Relaxed structures: SrCu4As2

The amount of Si in SrCu4As2 was varied, by putting it in place of one As atom in cells of 28 and 14 atoms. In each cell the atoms and the lattice relaxed.

SrCu4As2 (R-3m), relaxed in PBEsol (Quantum ESPRESSO):
{"group": "R-3m", "cell": {"a": 4.124, "c": 23.307}, "sites": [["As", "6c", 0, 0, 0.2485], ["Cu", "6c", 0, 0, 0.1444], ["Cu", "6c", 0, 0, 0.4412], ["Sr", "3a", 0, 0, 0]]}

Si substituting for As in SrCu4As2 (R-3m), 12.5% Si, relaxed in r2SCAN (VASP) (doubtful: two programs disagree under PBEsol):
{"group": "R3m", "cell": {"a": 8.301, "c": 23.698}, "sites": [["As", "3a", 0, 0, 0.7537], ["As", "9b", 0.1668, 0.3335, 0.5801], ["As", "9b", 0.1671, 0.3342, 0.0858], ["Cu", "3a", 0, 0, 0.1414], ["Cu", "3a", 0, 0, 0.4377], ["Cu", "3a", 0, 0, 0.5535], ["Cu", "3a", 0, 0, 0.8564], ["Cu", "9b", 0.0017, 0.5009, 0.4431], ["Cu", "9b", 0.0088, 0.5044, 0.1445], ["Cu", "9b", 0.0169, 0.5085, 0.8566], ["Cu", "9b", 0.1684, 0.3367, 0.8956], ["Si", "3a", 0, 0, 0.2412], ["Sr", "3a", 0, 0, 0.9997], ["Sr", "9b", 0.0009, 0.5004, 0.9998]]}

Si substituting for As in SrCu4As2 (R-3m), 12.5% Si, relaxed in PBEsol (Quantum ESPRESSO) (doubtful: two programs disagree under PBEsol):
{"group": "R3m", "cell": {"a": 8.23, "c": 23.401}, "sites": [["As", "3a", 0, 0, 0.2474], ["As", "9b", 0.0001, 0.5001, 0.2484], ["As", "9b", 0.167, 0.334, 0.0856], ["Cu", "3a", 0, 0, 0.1438], ["Cu", "3a", 0, 0, 0.4472], ["Cu", "3a", 0, 0, 0.5629], ["Cu", "3a", 0, 0, 0.8588], ["Cu", "9b", 0.0026, 0.5013, 0.4377], ["Cu", "9b", 0.1677, 0.3354, 0.8894], ["Cu", "9b", 0.1709, 0.3419, 0.189], ["Cu", "9b", 0.1741, 0.3482, 0.4767], ["Si", "3a", 0, 0, 0.7581], ["Sr", "3a", 0, 0, 0.0006], ["Sr", "9b", 0.1673, 0.3345, 0.3335]]}

Si substituting for As in SrCu4As2 (R-3m), 25% Si, relaxed in r2SCAN (VASP):
14
Lattice="-4.1285 0 0 -2.0642 -3.5754 0 0 2.3836 15.8934" pbc="T T T"
Sr -4.128 0 0.028
Si -4.128 -2.384 2.185
Cu -2.064 -1.192 2.527
Cu -4.128 0 3.351
Cu -4.128 -2.384 4.518
Cu -2.064 -1.192 5.344
As -4.128 0 5.909
Sr -4.128 -2.384 7.938
As -2.064 -1.192 10.007
Cu -4.128 0 10.518
Cu -2.064 1.192 11.38
Cu -2.064 -1.192 12.455
Cu -4.128 0 13.326
As -2.064 1.192 13.822

Si substituting for As in SrCu4As2 (R-3m), 25% Si, relaxed in PBEsol (Quantum ESPRESSO):
14
Lattice="-4.095 0 0 -2.0475 -3.5463 0 0 2.3642 15.6998" pbc="T T T"
Sr -4.095 0 0.023
Si -4.095 -2.364 2.138
Cu -2.047 -1.182 2.48
Cu -4.095 0 3.333
Cu -4.095 -2.364 4.468
Cu -2.047 -1.182 5.25
As -4.095 0 5.857
Sr -2.047 1.182 7.85
As -2.047 -1.182 9.857
Cu -4.095 0 10.4
Cu -2.047 1.182 11.252
Cu -2.047 -1.182 12.297
Cu -4.095 0 13.158
As -2.047 1.182 13.684
